Relaxed structures: TiSiC2

In TiSiC2, one C atom in 24 (site 2 of 8) was replaced by N or P. All runs used one cell of 48 atoms, in which the atoms and the lattice relaxed.

TiSiC2 (P3m1), relaxed in PBEsol (GPAW):
{"group": "P3m1", "cell": {"a": 3.194, "c": 21.043}, "sites": [["C", "1a", 0, 0, 0.0952], ["C", "1a", 0, 0, 0.5967], ["C", "1b", "1/3", "2/3", 0.2139], ["C", "1b", "1/3", "2/3", 0.4632], ["C", "1b", "1/3", "2/3", 0.8451], ["C", "1c", "2/3", "1/3", 0.3309], ["C", "1c", "2/3", "1/3", 0.7298], ["C", "1c", "2/3", "1/3", 0.9773], ["Si", "1a", 0, 0, 0.0038], ["Si", "1b", "1/3", "2/3", 0.123], ["Si", "1b", "1/3", "2/3", 0.7562], ["Si", "1c", "2/3", "1/3", 0.2423], ["Ti", "1a", 0, 0, 0.4992], ["Ti", "1b", "1/3", "2/3", 0.3662], ["Ti", "1c", "2/3", "1/3", 0.6306], ["Ti", "1c", "2/3", "1/3", 0.8787]]}

N substituting for C (site 2 of 8) in TiSiC2 (P3m1), 1 in 24, spin-polarized, relaxed in PBEsol (GPAW):
{"group": "P31m", "cell": {"a": 5.514, "c": 21.101}, "sites": [["C", "1a", 0, 0, 0.1545], ["C", "1a", 0, 0, 0.5356], ["C", "2b", "1/3", "2/3", 0.1546], ["C", "2b", "1/3", "2/3", 0.5383], ["C", "2b", "1/3", "2/3", 0.7876], ["C", "3c", 0, 0.3281, 0.6705], ["C", "3c", 0, 0.3333, 0.2693], ["C", "3c", 0, 0.3339, 0.0222], ["C", "3c", 0, 0.6663, 0.4032], ["C", "3c", 0, 0.6681, 0.9044], ["N", "1a", 0, 0, 0.7883], ["Si", "1a", 0, 0, 0.2438], ["Si", "1a", 0, 0, 0.8785], ["Si", "2b", "1/3", "2/3", 0.2439], ["Si", "2b", "1/3", "2/3", 0.8779], ["Si", "3c", 0, 0.3357, 0.7564], ["Si", "3c", 0, 0.6673, 0.9968], ["Ti", "1a", 0, 0, 0.6304], ["Ti", "2b", "1/3", "2/3", 0.633], ["Ti", "3c", 0, 0.3331, 0.3693], ["Ti", "3c", 0, 0.3335, 0.1219], ["Ti", "3c", 0, 0.6651, 0.5002]]}

P substituting for C (site 2 of 8) in TiSiC2 (P3m1), 1 in 24, spin-polarized, relaxed in PBEsol (GPAW):
{"group": "P31m", "cell": {"a": 5.573, "c": 21.185}, "sites": [["C", "1a", 0, 0, 0.4619], ["C", "1a", 0, 0, 0.8441], ["C", "2b", "1/3", "2/3", 0.2123], ["C", "2b", "1/3", "2/3", 0.4679], ["C", "2b", "1/3", "2/3", 0.8443], ["C", "3c", 0, 0.3325, 0.5985], ["C", "3c", 0, 0.3373, 0.0912], ["C", "3c", 0, 0.6561, 0.3342], ["C", "3c", 0, 0.6666, 0.7307], ["C", "3c", 0, 0.6683, 0.9744], ["P", "1a", 0, 0, 0.2145], ["Si", "1a", 0, 0, 0.1102], ["Si", "1a", 0, 0, 0.7554], ["Si", "2b", "1/3", "2/3", 0.1204], ["Si", "2b", "1/3", "2/3", 0.7555], ["Si", "3c", 0, 0.3361, 0.9992], ["Si", "3c", 0, 0.6201, 0.2485], ["Ti", "1a", 0, 0, 0.3674], ["Ti", "2b", "1/3", "2/3", 0.3736], ["Ti", "3c", 0, 0.3301, 0.5019], ["Ti", "3c", 0, 0.6662, 0.6311], ["Ti", "3c", 0, 0.667, 0.8751]]}
